ZrPd2Cu (Pmmn)

The starting structure is a calculated one from the Alexandria database (agm003619127).

Method
Our DFT code relaxed the cell in r2SCAN, with our DFT code's soft PAW datasets, plane waves to 500 eV, Gaussian smearing of 0.1 eV. That geometry also served for the hybrid HSE06 (our DFT code). A copy was also relaxed with PBEsol (our DFT code) and the machine-learned potential MACE-MPA-0.

Computing times, on virtual CPUs of a shared AMD EPYC server
Method | k-points | One run
r2SCAN (our DFT code) | 8×7×8 | 97 s on 1 CPU
r2SCAN (VASP) | 8×7×8 | not given
PBEsol (our DFT code) | 8×7×8 | 63 s on 1 CPU
r2SCAN+rVV10 (our DFT code) | 8×7×8 | 70 s on 1 CPU
HLE17 (VASP) | 8×7×8 | not given
HSE06 (our DFT code) | 8×7×8 | 1.7 min on 8 CPUs
MACE-MPA-0 | n/a | under 1 s on 1 CPU
One run is the wall time to compute the 8-atom cell from scratch, at fixed geometry with those k-points, plus any analysis of its bands, orbitals and charges, which differs between methods.

HSE06 tends to make a metal's bands too wide and its moments too large, so a GGA is often nearer to measurement. The density of states is a broadened average over interpolated bands, and can be 20% or more from the value at the Fermi level itself.

Structure
The crystal is orthorhombic (Pmmn). Its primitive cell in fractional coordinates:
a, b, c = 4.592, 5.568, 4.861 Å; α, β, γ = 90°, 90°, 90°
Cu 0.5 0 0.1907
Cu 0 0.5 0.8093
Zr 0.5 0.5 0.1561
Zr 0 0 0.8439
Pd 0.5 0.75 0.6731
Pd 0 0.75 0.3269
Pd 0.5 0.25 0.6731
Pd 0 0.25 0.3269

Stability
At 0 K, PBEsol finds no imaginary vibration at the zone centre.

Properties
Property | r2SCAN | HSE06 | PBEsol | MACE-MPA-0
Formation energy (eV/atom) | −0.623 | n/a | −0.622 | −0.611
Volume per atom (Å³) | 15.54 | n/a | 15.20 | 16.04
Bulk modulus (GPa) | n/a | n/a | 178 | 153
Density of states at E_F (states/eV per atom) | 0.39 | 0.32 | 0.41 | n/a
Shear modulus (GPa) | n/a | n/a | 63 | 58
Debye temperature from elasticity (K) | n/a | n/a | 337 | 326
Highest phonon at Γ (cm⁻¹) | n/a | n/a | 216 | 195

It has no band gap in r2SCAN. It has none in HSE06 either. The force field EAM disagrees on the shear modulus, giving 21 GPa.